Computed properties of InGa3Te3Se (P3m1)

The starting structure is that of GaTe (P6_3/mmc), with 1/4 of the Te replaced by Se and 1/4 of the Ga replaced by In in one ordered arrangement.

Method
r2SCAN+D3(BJ): meta-GGA DFT (our DFT code), gave the structure
HSE06+D3: hybrid DFT (VASP), relaxed for itself
rVV10: plane-wave DFT (our DFT code), relaxed for itself

Computing times, on virtual CPUs of a shared AMD EPYC server
Method | k-points | One run
r2SCAN+D3(BJ) (our DFT code) | 7×7×2 | 76 s on 1 CPU
r2SCAN+D3(BJ) (VASP) | 7×7×2 | not given
rVV10 (our DFT code) | 7×7×2 | 50 s on 1 CPU
r2SCAN+rVV10 (VASP) | 7×7×2 | not given
HLE17 (VASP) | 7×7×2 | not given
HSE06+D3 (VASP) | 3×3×1 | not given
DSH (VASP) | 4×4×1 | not given
One run is the wall time to compute the 8-atom cell from scratch, at fixed geometry with those k-points, plus any analysis of its bands, orbitals and charges, which differs between methods. One run of DSH (VASP) leaves out the run for its permittivity. Semilocal runs correct the energies, forces and stresses of HSE06+D3 (VASP) for a coarse k-mesh, and a single run's time leaves them out.

Spin-orbit coupling is left out of the properties listed below, though the crystal holds Te. HSE06+D3 (VASP): In tests on layered crystals, this functional mostly had a layer's own lattice within 1%, but put the layers 2 to 3% too far apart. The HSE06+D3 k-mesh is coarse, which can put its gap about 0.1 eV off.

Structure
The crystal is trigonal (P3m1). Its primitive cell in POSCAR format:
InGa3Te3Se
1.0
-2.0294 3.515 0
-2.0294 -3.515 0
0 0 16.9806
Ga Se In Te
3 1 1 3
Direct
0.6667 0.3333 0.1816
0 0 0.8237
0.6667 0.3333 0.3244
0.6667 0.3333 0.5967
0 0 0.6699
0.6667 0.3333 0.8981
0 0 0.3983
0 0 0.1072

Stability
At 0 K, r2SCAN+D3(BJ) finds no imaginary vibration at the zone centre.

Properties
Property | Method and value
Band gap (eV) | r2SCAN+D3(BJ) gives 0.75, HSE06+D3 gives 1.20, rVV10 gives 0.07
Formation energy (eV/atom) | r2SCAN+D3(BJ) gives −0.476, rVV10 gives −0.364
Volume per atom (Å³) | r2SCAN+D3(BJ) gives 30.28, HSE06+D3 gives 30.80, rVV10 gives 31.53
Bulk modulus (GPa) | rVV10 gives 26
Harmonic-mean electron mass (m_e) | r2SCAN+D3(BJ) gives 0.287
Harmonic-mean hole mass (m_e) | r2SCAN+D3(BJ) gives 0.23

In r2SCAN+D3(BJ) the gap is indirect. HLE17 in the program VASP disagrees on the harmonic-mean electron mass, giving 0.141 m_e.